Computed properties of ZrHf2Mo (P4/mmm)

This crystal was derived from ZrTi2Mo (P4/mmm) by replacing Ti by Hf.

Method
We optimised the atoms and lattice with plane-wave r2SCAN in our DFT code, keeping the symmetry. For comparison we relaxed it with the hybrid HSE06 (our DFT code).

Computing times, on virtual CPUs of a shared AMD EPYC server
Method | k-points | One run
r2SCAN (our DFT code) | 12×12×6 | 56 s on 1 CPU
LAK (VASP) | 12×12×6 | not given
HSE06 (our DFT code) | 10×10×5 | 59 s on 6 CPUs
PBEsol+DMFT (w2dynamics) | 14×14×6 | not given
One run is the wall time to compute the 4-atom cell from scratch, at fixed geometry with those k-points, plus any analysis of its bands, orbitals and charges, which differs between methods. DMFT's k-points and times are for primitive cells, which can have fewer atoms, and one run covers its bands and all the iterations of its loop.

The plasma energy is the unscreened one, from the bands' slopes on the Fermi surface, which was sampled on a fine grid of its own, and not on the k-mesh. It is not the plasmon's energy, which is shifted by transitions between bands. Among metals that have been measured, Drude fits to optical data mostly come within 10% of such values for simple and noble metals. They are up to about 40% lower for transition metals and their compounds, and lower still for strongly correlated ones. The mean over directions is a root mean square. Spin-orbit coupling can matter with Hf: in tests on metals with 5d elements, it lowered the plasma energy by 5% typically and 17% at most. The product ρλ of resistivity and mean free path follows from the Fermi surface alone, which was sampled on a fine grid of its own, and not on the k-mesh. It assumes one mean free path λ for all electrons, and gives neither ρ nor λ by itself. The smaller it is, the less resistivity a thin film's or wire's surfaces add. As a guide to real films it is rough: among metals that have been measured, fits to resistivity against thickness match it for some, and are larger for most, at times tenfold. The mean over directions is a harmonic one, and can be far from the value in any one direction: here the values in the basal plane and along c differ by a factor of up to 2.4. Spin-orbit coupling can matter with Hf: in tests on W and Pt, it raised ρλ by 10 to 25%. HSE06 tends to make a metal's bands too wide and its moments too large, so a GGA is often nearer to measurement.

Structure
Tetragonal, P4/mmm (No. 123), with a = 3.354 Å, c = 7.310 Å
Hf 2h (1/2, 1/2, 0.287)
Zr 1a (0, 0, 0)
Mo 1b (0, 0, 1/2)

Properties
Formation energy (eV/atom): r2SCAN gives 0.021, HSE06 gives 0.076
Volume per atom (Å³): r2SCAN gives 20.56, HSE06 gives 20.76
Drude plasma energy (mean over directions), in eV: r2SCAN gives 5.29
Resistivity times mean free path, ρλ (mean over directions), in 10⁻¹⁶ Ω m²: r2SCAN gives 7.13

It has no band gap in r2SCAN, and the states at the Fermi level are mainly Hf d, Zr d and Mo d. It has none in HSE06 either. Dynamical mean-field theory (PBEsol+DMFT in w2dynamics; U = 3.2 eV and J = 0.53 eV on Mo d) describes the paramagnet at 600 K. Such results depend on U and J. The paramagnet is a Fermi liquid. It has a mass enhancement of 1.1 and no large unscreened d moment.

Stability
At 0 K, PBEsol in our DFT code finds an imaginary vibration in a supercell of 128 atoms, which may only come from too few k-points, though PBEsol in the program VASP finds no imaginary vibration at the zone centre. In r2SCAN it is unstable against its elements.